Ti2SnPtSe8 (C2/m)

The starting structure is that of PtSe2 (P-3m1), with 1/2 of the Pt replaced by Ti and 1/4 of the Pt replaced by Sn in one ordered arrangement.

Method
We optimised the atoms and lattice with plane-wave HSE06+D3 in VASP, keeping the symmetry. We then ran r2SCAN+SOC (our DFT code) and the hybrid HISS (our DFT code) on the result. For comparison we relaxed it with r2SCAN+D3(BJ) (our DFT code).

Computing times, on virtual CPUs of a shared AMD EPYC server
Method | k-points | One run
HSE06+D3 (VASP) | 4×4×4 | not given
r2SCAN+D3(BJ) (our DFT code) | 8×8×8 | 1.9 min on 4 CPUs
r2SCAN+SOC (our DFT code) | 8×8×8 | 6.7 min on 12 CPUs
HISS (our DFT code) | 4×4×4 | 2.2 min on 6 CPUs
PBEsol+DMFT (w2dynamics) | 10×10×10 | not given
One run is the wall time to compute the 12-atom cell from scratch, at fixed geometry with those k-points, plus any analysis of its bands, orbitals and charges, which differs between methods. Semilocal runs correct the energies, forces and stresses of HSE06+D3 (VASP) and HISS (our DFT code) for a coarse k-mesh, and a single run's time leaves them out. DMFT's k-points and times are for primitive cells, which can have fewer atoms, and one run covers its bands and all the iterations of its loop.

HSE06+D3 (VASP): In tests on layered crystals, this functional mostly had a layer's own lattice within 1%, but put the layers 2 to 3% too far apart. HISS is a doubly range-separated hybrid on PBE, with exact exchange only at middle range. The HSE06+D3 k-mesh is coarse, which can put its gap about 0.05 eV off.

Structure
data_Ti2SnPtSe8
_symmetry_space_group_name_H-M 'C2/m'
_symmetry_Int_Tables_number 12
_cell_length_a 14.185
_cell_length_b 3.64
_cell_length_c 12.336
_cell_angle_alpha 90
_cell_angle_beta 119.13
_cell_angle_gamma 90
loop_
_atom_site_label
_atom_site_fract_x
_atom_site_fract_y
_atom_site_fract_z
Ti1 0.5049 0 0.2318
Se1 0.8773 0 0.0959
Se2 0.6239 0 0.1369
Se3 0.3777 0 0.3362
Se4 0.1217 0 0.3852
Sn1 0 0 0.5
Pt1 0 0 0

Properties
Property | Method and value
Band gap (eV) | HSE06+D3 gives 0.62, r2SCAN+D3(BJ) gives 0.22, r2SCAN+SOC gives 0.13, HISS gives 0.85
Formation energy (eV/atom) | r2SCAN+D3(BJ) gives −0.810
Volume per atom (Å³) | HSE06+D3 gives 23.18, r2SCAN+D3(BJ) gives 22.92

In HSE06+D3 the valence edge is mainly Se p. Dynamical mean-field theory (PBEsol+DMFT in w2dynamics; U = 3.7 eV and J = 0.57 eV on Ti d; a static U of 3 eV on Se p) describes the paramagnet at 600 K. Such results depend on U and J, and a gap is typically 0.6 eV off. The paramagnet is an insulator, whose states are 7% Ti d just below the gap and 64% just above. It has a gap of about 0.2 eV and no large unscreened d moment.